Relaxed structures: CuAlTe2

Biaxial strain was applied to CuAlTe2 in the (001) plane. Positive strain is tensile. The atoms and the rest of the lattice relaxed, so that the only stress is the imposed one.

CuAlTe2 (I-42d), relaxed in optB86b-vdW+U (VASP):
{"group": "I-42d", "cell": {"a": 6.072, "c": 12.021}, "sites": [["Al", "4b", 0, 0, 0.5], ["Cu", "4a", 0, 0, 0], ["Te", "8d", 0.2424, 0.75, 0.125]]}

CuAlTe2 (I-42d), relaxed in PBEsol+D3 (SIESTA):
{"group": "I-42d", "cell": {"a": 5.97, "c": 11.911}, "sites": [["Al", "4b", 0, 0, 0.5], ["Cu", "4a", 0, 0, 0], ["Te", "8d", 0.2389, 0.75, 0.125]]}

CuAlTe2 (I-42d), -0.8% biaxial strain in the (001) plane, relaxed in HSE06 (our DFT code):
{"group": "I-42d", "cell": {"a": 6.021, "c": 12.116}, "sites": [["Al", "4b", 0, 0, 0.5], ["Cu", "4a", 0, 0, 0], ["Te", "8d", 0.2456, 0.75, 0.125]]}

CuAlTe2 (I-42d), -0.8% biaxial strain in the (001) plane, relaxed in PBEsol (our DFT code):
{"group": "I-42d", "cell": {"a": 5.947, "c": 12.056}, "sites": [["Al", "4b", 0, 0, 0.5], ["Cu", "4a", 0, 0, 0], ["Te", "8d", 0.2372, 0.75, 0.125]]}

CuAlTe2 (I-42d), -0.8% biaxial strain in the (001) plane, relaxed in r2SCAN (our DFT code):
{"group": "I-42d", "cell": {"a": 5.993, "c": 12.115}, "sites": [["Al", "4b", 0, 0, 0.5], ["Cu", "4a", 0, 0, 0], ["Te", "8d", 0.2412, 0.75, 0.125]]}

CuAlTe2 (I-42d), -0.8% biaxial strain in the (001) plane, relaxed in optB86b-vdW+U (VASP):
{"group": "I-42d", "cell": {"a": 6.024, "c": 12.133}, "sites": [["Al", "4b", 0, 0, 0.5], ["Cu", "4a", 0, 0, 0], ["Te", "8d", 0.2419, 0.75, 0.125]]}

CuAlTe2 (I-42d), -0.8% biaxial strain in the (001) plane, relaxed in PBEsol+D3 (SIESTA):
{"group": "I-42d", "cell": {"a": 5.922, "c": 12.038}, "sites": [["Al", "4b", 0, 0, 0.5], ["Cu", "4a", 0, 0, 0], ["Te", "8d", 0.2385, 0.75, 0.125]]}

CuAlTe2 (I-42d), -1.6% biaxial strain in the (001) plane, relaxed in HSE06 (our DFT code):
{"group": "I-42d", "cell": {"a": 5.973, "c": 12.221}, "sites": [["Al", "4b", 0, 0, 0.5], ["Cu", "4a", 0, 0, 0], ["Te", "8d", 0.245, 0.75, 0.125]]}

CuAlTe2 (I-42d), -1.6% biaxial strain in the (001) plane, relaxed in PBEsol (our DFT code):
{"group": "I-42d", "cell": {"a": 5.899, "c": 12.167}, "sites": [["Al", "4b", 0, 0, 0.5], ["Cu", "4a", 0, 0, 0], ["Te", "8d", 0.2369, 0.75, 0.125]]}

CuAlTe2 (I-42d), -1.6% biaxial strain in the (001) plane, relaxed in r2SCAN (our DFT code):
{"group": "I-42d", "cell": {"a": 5.945, "c": 12.222}, "sites": [["Al", "4b", 0, 0, 0.5], ["Cu", "4a", 0, 0, 0], ["Te", "8d", 0.2408, 0.75, 0.125]]}

CuAlTe2 (I-42d), -1.6% biaxial strain in the (001) plane, relaxed in optB86b-vdW+U (VASP):
{"group": "I-42d", "cell": {"a": 5.976, "c": 12.246}, "sites": [["Al", "4b", 0, 0, 0.5], ["Cu", "4a", 0, 0, 0], ["Te", "8d", 0.2413, 0.75, 0.125]]}

CuAlTe2 (I-42d), -1.6% biaxial strain in the (001) plane, relaxed in PBEsol+D3 (SIESTA):
{"group": "I-42d", "cell": {"a": 5.874, "c": 12.158}, "sites": [["Al", "4b", 0, 0, 0.5], ["Cu", "4a", 0, 0, 0], ["Te", "8d", 0.2383, 0.75, 0.125]]}

CuAlTe2 (I-42d), -2.4% biaxial strain in the (001) plane, relaxed in HSE06 (our DFT code):
{"group": "I-42d", "cell": {"a": 5.924, "c": 12.326}, "sites": [["Al", "4b", 0, 0, 0.5], ["Cu", "4a", 0, 0, 0], ["Te", "8d", 0.2444, 0.75, 0.125]]}

CuAlTe2 (I-42d), -2.4% biaxial strain in the (001) plane, relaxed in PBEsol (our DFT code):
{"group": "I-42d", "cell": {"a": 5.851, "c": 12.278}, "sites": [["Al", "4b", 0, 0, 0.5], ["Cu", "4a", 0, 0, 0], ["Te", "8d", 0.2365, 0.75, 0.125]]}

CuAlTe2 (I-42d), -2.4% biaxial strain in the (001) plane, relaxed in r2SCAN (our DFT code):
{"group": "I-42d", "cell": {"a": 5.897, "c": 12.328}, "sites": [["Al", "4b", 0, 0, 0.5], ["Cu", "4a", 0, 0, 0], ["Te", "8d", 0.2404, 0.75, 0.125]]}

CuAlTe2 (I-42d), -2.4% biaxial strain in the (001) plane, relaxed in optB86b-vdW+U (VASP):
{"group": "I-42d", "cell": {"a": 5.927, "c": 12.358}, "sites": [["Al", "4b", 0, 0, 0.5], ["Cu", "4a", 0, 0, 0], ["Te", "8d", 0.2408, 0.75, 0.125]]}

CuAlTe2 (I-42d), -2.4% biaxial strain in the (001) plane, relaxed in PBEsol+D3 (SIESTA):
{"group": "I-42d", "cell": {"a": 5.827, "c": 12.278}, "sites": [["Al", "4b", 0, 0, 0.5], ["Cu", "4a", 0, 0, 0], ["Te", "8d", 0.238, 0.75, 0.125]]}

CuAlTe2 (I-42d), -2.4% biaxial strain in the (001) plane, other dimensions held, relaxed in HSE06 (our DFT code):
{"group": "I-42d", "cell": {"a": 5.924, "c": 12.01}, "sites": [["Al", "4b", 0, 0, 0.5], ["Cu", "4a", 0, 0, 0], ["Te", "8d", 0.2439, 0.75, 0.125]]}

CuAlTe2 (I-42d), -2.4% biaxial strain in the (001) plane, other dimensions held, relaxed in PBEsol (our DFT code):
{"group": "I-42d", "cell": {"a": 5.851, "c": 11.943}, "sites": [["Al", "4b", 0, 0, 0.5], ["Cu", "4a", 0, 0, 0], ["Te", "8d", 0.2366, 0.75, 0.125]]}

CuAlTe2 (I-42d), -2.4% biaxial strain in the (001) plane, other dimensions held, relaxed in r2SCAN (our DFT code):
{"group": "I-42d", "cell": {"a": 5.897, "c": 12.008}, "sites": [["Al", "4b", 0, 0, 0.5], ["Cu", "4a", 0, 0, 0], ["Te", "8d", 0.2401, 0.75, 0.125]]}

CuAlTe2 (I-42d), -2.4% biaxial strain in the (001) plane, other dimensions held, relaxed in optB86b-vdW+U (VASP):
{"group": "I-42d", "cell": {"a": 5.927, "c": 12.021}, "sites": [["Al", "4b", 0, 0, 0.5], ["Cu", "4a", 0, 0, 0], ["Te", "8d", 0.2404, 0.75, 0.125]]}

CuAlTe2 (I-42d), -2.4% biaxial strain in the (001) plane, other dimensions held, relaxed in PBEsol+D3 (SIESTA):
{"group": "I-42d", "cell": {"a": 5.827, "c": 11.911}, "sites": [["Al", "4b", 0, 0, 0.5], ["Cu", "4a", 0, 0, 0], ["Te", "8d", 0.238, 0.75, 0.125]]}
